Relaxed structures: Y3Sc4N7

In Y3Sc4N7, one Sc atom in 12 (site 2 of 4) was replaced by Al or Pb. All runs used one cell of 42 atoms, in which the atoms and the lattice relaxed.

Al substituting for Sc (site 2 of 4) in Y3Sc4N7 (R3m), 1 in 12, relaxed in r2SCAN:
42
Lattice="4.9424 2.8535 0 0 -5.707 0 1.6477 -0.9513 -18.8104" pbc="T T T"
N 1.648 -4.756 -17.42
N 3.295 -1.902 -17.42
N 4.943 0.951 -17.42
Y 1.648 -2.854 -15.973
Y 4.943 -2.854 -15.973
Y 3.295 0 -15.969
N 3.295 -3.804 -14.531
N 1.647 -0.952 -14.531
N 4.943 -0.952 -14.531
Sc 1.642 -4.753 -13.245
Sc 3.295 -1.909 -13.245
Sc 4.948 0.954 -13.245
N 1.648 -2.854 -11.97
N 4.942 -2.854 -11.97
N 3.295 0 -11.965
Sc 3.295 -3.826 -10.687
Sc 1.666 -0.941 -10.687
Sc 4.924 -0.941 -10.687
N 1.693 -4.782 -9.408
N 3.295 -1.85 -9.408
N 4.897 0.925 -9.408
Sc 1.648 -2.854 -8.188
Sc 4.942 -2.854 -8.188
Al 3.295 0 -8.159
N 3.295 -3.845 -6.949
N 1.683 -0.931 -6.949
N 4.907 -0.931 -6.949
Y 1.648 -4.756 -5.508
Y 3.295 -1.901 -5.508
Y 4.941 0.951 -5.508
N 1.648 -2.854 -4.064
N 4.942 -2.854 -4.064
N 3.295 0 -4.069
Sc 3.295 -3.804 -2.781
Sc 1.647 -0.951 -2.781
Sc 4.943 -0.951 -2.781
N 1.648 -4.756 -1.5
N 3.295 -1.902 -1.5
N 4.942 0.951 -1.5
Y 1.647 -2.854 -0.056
Y 4.943 -2.853 -0.056
Y 3.295 0 -0.056

Al substituting for Sc (site 2 of 4) in Y3Sc4N7 (R3m), 1 in 12, relaxed in PBEsol (doubtful: it relaxed to a cell whose proportions differ from the given one's by over 8%):
42
Lattice="4.9076 2.834 -0.0006 -0.0005 -5.6671 -0.0006 1.6389 -0.9462 -18.6643" pbc="T T T"
N 1.638 -4.724 -17.284
N 3.274 -1.89 -17.284
N 4.91 0.943 -17.284
Y 1.639 -2.835 -15.847
Y 4.91 -2.835 -15.848
Y 3.275 -0.002 -15.845
N 3.273 -3.779 -14.413
N 1.637 -0.945 -14.413
N 4.909 -0.945 -14.413
Sc 1.635 -4.722 -13.143
Sc 3.275 -1.895 -13.142
Sc 4.915 0.945 -13.142
N 1.637 -2.834 -11.876
N 4.908 -2.834 -11.877
N 3.273 -0.001 -11.871
Sc 3.274 -3.796 -10.606
Sc 1.653 -0.937 -10.606
Sc 4.896 -0.938 -10.607
N 1.675 -4.745 -9.34
N 3.273 -1.844 -9.339
N 4.869 0.921 -9.339
Sc 1.637 -2.834 -8.126
Sc 4.908 -2.834 -8.126
Al 3.273 -0.001 -8.096
N 3.272 -3.815 -6.898
N 1.669 -0.927 -6.898
N 4.878 -0.927 -6.897
Y 1.635 -4.722 -5.464
Y 3.272 -1.889 -5.465
Y 4.908 0.945 -5.465
N 1.637 -2.834 -4.031
N 4.908 -2.834 -4.032
N 3.273 0 -4.037
Sc 3.271 -3.778 -2.76
Sc 1.636 -0.944 -2.759
Sc 4.907 -0.944 -2.76
N 1.636 -4.723 -1.492
N 3.272 -1.889 -1.492
N 4.908 0.944 -1.492
Y 1.635 -2.833 -0.056
Y 4.907 -2.833 -0.057
Y 3.271 0 -0.057

Pb substituting for Sc (site 2 of 4) in Y3Sc4N7 (R3m), 1 in 12, spin-polarized, relaxed in r2SCAN:
42
Lattice="4.984 2.8774 0.0002 0 -5.755 0.0002 1.66 -0.9584 -18.9545" pbc="T T T"
N 1.66 -4.795 -17.554
N 3.321 -1.918 -17.554
N 4.983 0.96 -17.554
Y 1.66 -2.877 -16.119
Y 4.982 -2.876 -16.118
Y 3.321 0.001 -16.115
N 3.322 -3.838 -14.666
N 1.662 -0.958 -14.666
N 4.982 -0.958 -14.667
Sc 1.655 -4.792 -13.407
Sc 3.32 -1.922 -13.407
Sc 4.986 0.963 -13.407
N 1.661 -2.877 -12.119
N 4.983 -2.877 -12.119
N 3.323 0 -12.079
Sc 3.321 -3.828 -10.859
Sc 1.653 -0.962 -10.859
Sc 4.989 -0.962 -10.859
N 1.565 -4.74 -9.574
N 3.323 -2.028 -9.573
N 5.079 1.014 -9.573
Sc 1.66 -2.878 -8.244
Sc 4.984 -2.877 -8.243
Pb 3.322 0 -8.224
N 3.322 -3.728 -6.904
N 1.567 -1.012 -6.904
N 5.078 -1.013 -6.904
Y 1.66 -4.795 -5.454
Y 3.323 -1.921 -5.455
Y 4.986 0.96 -5.455
N 3.322 0.001 -4.067
N 1.661 -2.877 -4.047
N 4.983 -2.877 -4.046
Sc 3.324 -3.832 -2.743
Sc 1.658 -0.963 -2.743
Sc 4.989 -0.962 -2.743
N 1.661 -4.796 -1.489
N 3.322 -1.918 -1.489
N 4.983 0.959 -1.489
Y 1.662 -2.878 -0.035
Y 4.985 -2.878 -0.034
Y 3.323 0 -0.038

Pb substituting for Sc (site 2 of 4) in Y3Sc4N7 (R3m), 1 in 12, spin-polarized, relaxed in PBEsol (doubtful: it relaxed to a cell whose proportions differ from the given one's by over 8%):
42
Lattice="4.9446 2.8546 0.0005 0.0002 -5.7095 0.0005 1.6456 -0.9501 -18.8137" pbc="T T T"
N 1.646 -4.756 -17.424
N 3.294 -1.903 -17.424
N 4.943 0.954 -17.424
Y 1.646 -2.854 -15.996
Y 4.943 -2.853 -15.996
Y 3.294 0.001 -15.993
N 3.295 -3.806 -14.554
N 1.647 -0.95 -14.555
N 4.941 -0.95 -14.555
Sc 1.643 -4.755 -13.306
Sc 3.295 -1.906 -13.306
Sc 4.946 0.954 -13.306
N 1.647 -2.854 -12.027
N 4.943 -2.854 -12.026
N 3.295 0.001 -11.99
Sc 3.294 -3.798 -10.78
Sc 1.64 -0.954 -10.781
Sc 4.949 -0.954 -10.779
N 1.559 -4.706 -9.502
N 3.296 -2.004 -9.503
N 5.032 1.002 -9.503
Sc 1.647 -2.854 -8.184
Sc 4.943 -2.854 -8.183
Pb 3.295 0.001 -8.162
N 3.294 -3.699 -6.857
N 1.554 -1.003 -6.857
N 5.036 -1.005 -6.858
Y 1.646 -4.757 -5.412
Y 3.296 -1.906 -5.412
Y 4.947 0.953 -5.412
N 1.648 -2.854 -4.016
N 4.944 -2.855 -4.015
N 3.295 0.001 -4.035
Sc 3.296 -3.802 -2.723
Sc 1.644 -0.953 -2.723
Sc 4.948 -0.954 -2.722
N 1.649 -4.758 -1.48
N 3.296 -1.903 -1.48
N 4.944 0.952 -1.48
Y 1.648 -2.855 -0.035
Y 4.945 -2.855 -0.034
Y 3.296 0 -0.038
